Relaxed structures: LiO2Cl

In a sheet of LiO2Cl, one Cl atom in 8 was replaced by S or Br. All runs used one cell of 32 atoms, in which the atoms and the in-plane lattice relaxed.

A sheet of LiO2Cl, relaxed in HSE06 (VASP):
32
Lattice="9.3358 0 0 0 9.3358 0 0 0 16.7725" pbc="T T F"
Cl 2.334 0 6.5
Cl 7.002 0 6.5
Cl 2.334 4.668 6.5
Cl 7.002 4.668 6.5
O 3.233 0.899 7.39
O 7.901 0.899 7.39
O 1.435 3.769 7.39
O 6.103 3.769 7.39
O 3.233 5.567 7.39
O 7.901 5.567 7.39
O 1.435 8.437 7.39
O 6.103 8.437 7.39
Li 0 0 8.386
Li 4.668 0 8.386
Li 2.334 2.334 8.386
Li 7.002 2.334 8.386
Li 0 4.668 8.386
Li 4.668 4.668 8.386
Li 2.334 7.002 8.386
Li 7.002 7.002 8.386
O 0.899 1.435 9.382
O 5.567 1.435 9.382
O 3.769 3.233 9.382
O 8.437 3.233 9.382
O 0.899 6.103 9.382
O 5.567 6.103 9.382
O 3.769 7.901 9.382
O 8.437 7.901 9.382
Cl 0 2.334 10.272
Cl 4.668 2.334 10.272
Cl 0 7.002 10.272
Cl 4.668 7.002 10.272

A sheet of LiO2Cl, relaxed in PBEsol (VASP):
32
Lattice="9.3584 0 0 0 9.3584 0 0 0 16.7725" pbc="T T F"
Cl 2.34 0 6.51
Cl 7.019 0 6.51
Cl 2.34 4.679 6.51
Cl 7.019 4.679 6.51
O 3.258 0.919 7.403
O 7.938 0.919 7.403
O 1.421 3.76 7.403
O 6.1 3.76 7.403
O 3.258 5.598 7.403
O 7.938 5.598 7.403
O 1.421 8.44 7.403
O 6.1 8.44 7.403
Li 0 0 8.386
Li 4.679 0 8.386
Li 2.34 2.34 8.386
Li 7.019 2.34 8.386
Li 0 4.679 8.386
Li 4.679 4.679 8.386
Li 2.34 7.019 8.386
Li 7.019 7.019 8.386
O 0.919 1.421 9.369
O 5.598 1.421 9.369
O 3.76 3.258 9.369
O 8.44 3.258 9.369
O 0.919 6.1 9.369
O 5.598 6.1 9.369
O 3.76 7.938 9.369
O 8.44 7.938 9.369
Cl 0 2.34 10.262
Cl 4.679 2.34 10.262
Cl 0 7.019 10.262
Cl 4.679 7.019 10.262

A sheet of LiO2Cl, relaxed in r2SCAN (VASP):
32
Lattice="9.2112 0 0 0 9.2112 0 0 0 16.7725" pbc="T T F"
Cl 2.303 0 6.486
Cl 6.908 0 6.486
Cl 2.303 4.606 6.486
Cl 6.908 4.606 6.486
O 3.217 0.915 7.382
O 7.823 0.915 7.382
O 1.388 3.691 7.382
O 5.994 3.691 7.382
O 3.217 5.52 7.382
O 7.823 5.52 7.382
O 1.388 8.297 7.382
O 5.994 8.297 7.382
Li 0 0 8.386
Li 4.606 0 8.386
Li 2.303 2.303 8.386
Li 6.908 2.303 8.386
Li 0 4.606 8.386
Li 4.606 4.606 8.386
Li 2.303 6.908 8.386
Li 6.908 6.908 8.386
O 0.915 1.388 9.39
O 5.52 1.388 9.39
O 3.691 3.217 9.39
O 8.297 3.217 9.39
O 0.915 5.994 9.39
O 5.52 5.994 9.39
O 3.691 7.823 9.39
O 8.297 7.823 9.39
Cl 0 2.303 10.286
Cl 4.606 2.303 10.286
Cl 0 6.908 10.286
Cl 4.606 6.908 10.286

S substituting for Cl in a sheet of LiO2Cl, 1 in 8, spin-polarized, relaxed in HSE06 (VASP):
32
Lattice="9.3109 0.0231 0 0.0231 9.3109 0 0 0 16.7725" pbc="T T F"
S 2.328 0.006 6.467
Cl 6.983 0.017 6.503
Cl 2.339 4.661 6.503
Cl 6.995 4.673 6.508
O 3.199 0.877 7.332
O 1.479 8.445 7.332
O 7.889 0.909 7.394
O 1.448 3.755 7.394
O 6.096 3.774 7.4
O 3.231 5.567 7.394
O 7.893 5.571 7.4
O 6.1 8.437 7.394
Li 4.649 0.028 8.386
Li 2.35 2.327 8.386
Li 6.995 2.342 8.391
Li 0.015 4.649 8.391
Li 4.664 4.673 8.391
Li 2.328 6.995 8.386
Li 6.994 7.004 8.391
Li 0.029 9.294 8.386
O 0.923 1.411 9.378
O 5.562 1.442 9.393
O 3.764 3.24 9.393
O 8.435 3.233 9.391
O 0.915 6.082 9.393
O 5.555 6.113 9.391
O 3.756 7.912 9.378
O 8.427 7.904 9.393
Cl 0.026 2.307 10.275
Cl 4.668 2.346 10.284
Cl 4.652 7.015 10.275
Cl 9.321 6.999 10.284

S substituting for Cl in a sheet of LiO2Cl, 1 in 8, spin-polarized, relaxed in PBEsol (VASP):
32
Lattice="9.3221 0.0291 0 0.0291 9.3221 0 0 0 16.7725" pbc="T T F"
S 2.331 0.007 6.443
Cl 6.992 0.022 6.512
Cl 2.345 4.668 6.512
Cl 7.006 4.683 6.528
O 3.217 0.894 7.317
O 1.473 8.443 7.317
O 7.922 0.928 7.407
O 1.439 3.738 7.407
O 6.088 3.765 7.423
O 3.251 5.599 7.407
O 7.924 5.601 7.423
O 6.09 8.438 7.407
Li 4.644 0.041 8.383
Li 2.365 2.321 8.383
Li 7.011 2.344 8.399
Li 0.023 4.649 8.399
Li 4.667 4.687 8.399
Li 2.326 7.016 8.383
Li 7.002 7.022 8.399
Li 0.046 9.295 8.383
O 0.951 1.387 9.362
O 5.587 1.428 9.385
O 3.751 3.264 9.385
O 8.436 3.253 9.386
O 0.939 6.073 9.385
O 5.577 6.112 9.386
O 3.739 7.95 9.362
O 8.425 7.938 9.385
Cl 0.038 2.3 10.267
Cl 4.682 2.359 10.28
Cl 4.653 7.036 10.267
Cl 9.33 7.007 10.28

S substituting for Cl in a sheet of LiO2Cl, 1 in 8, spin-polarized, relaxed in r2SCAN (VASP):
32
Lattice="9.195 0.0286 0 0.0286 9.195 0 0 0 16.7725" pbc="T T F"
S 2.299 0.007 6.41
Cl 6.896 0.021 6.486
Cl 2.313 4.605 6.486
Cl 6.911 4.619 6.539
O 3.178 0.887 7.282
O 1.448 8.322 7.282
O 7.827 0.919 7.384
O 1.415 3.674 7.384
O 5.997 3.705 7.437
O 3.211 5.535 7.384
O 7.824 5.533 7.437
O 5.994 8.319 7.384
Li 4.574 0.046 8.371
Li 2.338 2.282 8.371
Li 6.929 2.298 8.407
Li 0.036 4.571 8.407
Li 4.59 4.638 8.407
Li 2.288 6.927 8.371
Li 6.892 6.94 8.407
Li 0.052 9.163 8.371
O 0.962 1.344 9.373
O 5.516 1.396 9.4
O 3.687 3.225 9.4
O 8.328 3.201 9.415
O 0.939 5.985 9.4
O 5.493 6.037 9.415
O 8.305 7.842 9.4
O 3.664 7.865 9.373
Cl 0.058 2.248 10.291
Cl 4.623 2.332 10.297
Cl 9.198 6.906 10.297
Cl 4.568 6.961 10.291

Br substituting for Cl in a sheet of LiO2Cl, 1 in 8, relaxed in HSE06 (VASP):
32
Lattice="9.3303 0.0185 0 0.0185 9.3303 0 0 0 16.7725" pbc="T T F"
Br 2.333 0.005 6.342
Cl 6.998 0.014 6.504
Cl 2.342 4.67 6.504
Cl 7.007 4.679 6.516
O 7.898 0.912 7.393
O 3.308 0.98 7.363
O 1.444 3.77 7.393
O 6.108 3.78 7.405
O 3.24 5.57 7.393
O 7.906 5.578 7.405
O 1.376 8.36 7.363
O 6.116 8.446 7.393
Li 4.667 0.028 8.39
Li 2.356 2.339 8.39
Li 7.003 2.342 8.396
Li 0.014 4.664 8.396
Li 4.67 4.675 8.396
Li 2.328 7.001 8.39
Li 7.011 7.016 8.396
Li 9.347 9.33 8.39
O 0.921 1.416 9.368
O 5.575 1.448 9.406
O 3.776 3.247 9.406
O 8.453 3.233 9.383
O 0.908 6.093 9.406
O 5.561 6.125 9.383
O 3.762 7.924 9.368
O 8.439 7.91 9.406
Cl 0.026 2.312 10.265
Cl 4.673 2.346 10.295
Cl 4.658 7.028 10.265
Cl 9.34 7.013 10.295

Br substituting for Cl in a sheet of LiO2Cl, 1 in 8, relaxed in PBEsol (VASP):
32
Lattice="9.3593 0.0214 0 0.0214 9.3593 0 0 0 16.7725" pbc="T T F"
Br 2.34 0.005 6.357
Cl 7.019 0.016 6.515
Cl 2.35 4.685 6.515
Cl 7.03 4.696 6.526
O 7.939 0.934 7.407
O 3.337 1.002 7.374
O 1.433 3.765 7.407
O 6.111 3.777 7.418
O 3.268 5.605 7.407
O 7.949 5.615 7.418
O 1.364 8.368 7.374
O 6.121 8.458 7.407
Li 4.683 0.032 8.388
Li 2.366 2.348 8.388
Li 7.027 2.353 8.399
Li 0.013 4.677 8.399
Li 4.688 4.693 8.399
Li 2.335 7.022 8.388
Li 7.033 7.038 8.399
Li 9.378 9.359 8.388
O 0.94 1.405 9.349
O 3.761 7.965 9.349
O 5.611 1.438 9.393
O 3.772 3.276 9.393
O 8.461 3.265 9.37
O 0.929 6.094 9.393
O 5.599 6.127 9.37
O 8.45 7.954 9.393
Cl 0.026 2.319 10.252
Cl 4.692 2.358 10.285
Cl 9.368 7.034 10.285
Cl 4.675 7.051 10.252

Br substituting for Cl in a sheet of LiO2Cl, 1 in 8, relaxed in r2SCAN (VASP):
32
Lattice="9.2373 0.0095 0 0.0095 9.2373 0 0 0 16.7725" pbc="T T F"
Br 2.309 0.002 6.315
Cl 6.928 0.007 6.491
Cl 2.314 4.621 6.491
Cl 6.933 4.626 6.541
O 3.301 0.994 7.337
O 1.327 8.248 7.337
O 7.848 0.916 7.388
O 1.405 3.701 7.388
O 6.017 3.71 7.435
O 3.223 5.541 7.388
O 7.848 5.541 7.435
O 6.018 8.335 7.388
Li 4.615 0.036 8.373
Li 2.342 2.308 8.373
Li 6.936 2.296 8.407
Li 0.026 4.613 8.407
Li 4.602 4.629 8.407
Li 2.286 6.934 8.373
Li 6.93 6.956 8.407
Li 0.013 9.207 8.373
O 0.947 1.365 9.354
O 5.536 1.398 9.415
O 3.705 3.229 9.415
O 8.354 3.205 9.392
O 0.923 6.013 9.415
O 5.512 6.047 9.392
O 3.681 7.877 9.354
O 8.329 7.854 9.415
Cl 0.041 2.271 10.269
Cl 4.628 2.321 10.309
Cl 9.238 6.931 10.309
Cl 4.587 6.971 10.269
